Relaxed structures: PbI2

One point defect at a time was put into strained PbI2: Pb vacancy; H interstitial. The perfect cell has 27 atoms. Its lattice was held, and the atoms relaxed.

PbI2 (P-3m1), under -0.75% of biaxial strain in the (0001) plane, relaxed in PBE+D3(BJ) (GPAW):
{"group": "P-3m1", "cell": {"a": 4.524, "c": 7.02}, "sites": [["I", "2d", "1/3", "2/3", 0.7294], ["Pb", "1a", 0, 0, 0]]}

A neutral Pb vacancy in PbI2 (P-3m1), under -0.75% of biaxial strain in the (0001) plane, 27-atom cell, relaxed in PBE+D3(BJ) (GPAW):
{"group": "R-3m", "cell": {"a": 13.573, "c": 21.06}, "sites": [["I", "18h", 0.1102, 0.5551, 0.2429], ["I", "18h", 0.1103, 0.2206, 0.9124], ["I", "18h", 0.1111, 0.2222, 0.2429], ["Pb", "6c", 0, 0, 0.3302], ["Pb", "18f", 0, 0.324, 0]]}

A neutral H interstitial in PbI2 (P-3m1), under -0.75% of biaxial strain in the (0001) plane, 27-atom cell, relaxed in PBE+D3(BJ) (GPAW):
28
Lattice="0 7.8366 7.02 6.7867 3.9183 -7.02 -6.7867 3.9183 -7.02" pbc="T T T"
H -3.447 5.871 -10.258
I 4.462 5.269 -8.965
I 0.022 12.978 -8.971
I -4.706 5.114 -8.871
I 2.2 9.101 -8.886
I -0.024 5.161 -8.797
I -2.308 9.178 -8.804
Pb 2.323 3.925 -6.989
Pb -0.033 7.819 -6.953
Pb 4.503 7.824 -7.003
Pb 2.245 11.731 -7.001
Pb -2.218 11.82 -6.986
Pb -2.334 3.864 -6.911
I -2.319 6.508 -5.06
I 2.256 6.528 -5.077
I -0.007 10.444 -5.076
I -0.012 5.229 -1.865
I -2.266 9.138 -1.856
I 2.275 9.15 -1.857
Pb -0.001 7.835 0.033
Pb 6.574 11.62 0.019
Pb 2.189 3.891 0.083
I -0.075 2.538 1.908
I -2.261 6.524 1.918
I 2.276 6.507 1.91
I -4.636 10.4 1.925
I -0.017 10.466 1.92
I 4.389 10.381 2.243
